Relaxed structures: NbMo2

Films of NbMo2 with (100) faces were cut to different thicknesses. Each has the bulk's composition, and bare surfaces. The in-plane lattice was held at the bulk's, and all atoms relaxed.

The (100) surface of NbMo2 (Fmmm), 6.4 Å film, relaxed in PBE (VASP):
12
Lattice="7.141 -0.0001 0 -1.4554 4.3208 0 0 0 17.8016" pbc="T T F"
Nb -0.728 2.16 6.472
Mo 2.111 0.711 6.728
Mo 3.575 3.61 6.728
Mo 4.223 1.423 8.014
Mo 1.462 2.898 8.014
Nb 0 0 8.102
Nb -0.728 2.16 9.699
Mo 2.19 0.738 9.788
Mo 3.496 3.583 9.788
Mo 4.302 1.449 11.073
Mo 1.383 2.871 11.073
Nb 0 0 11.329
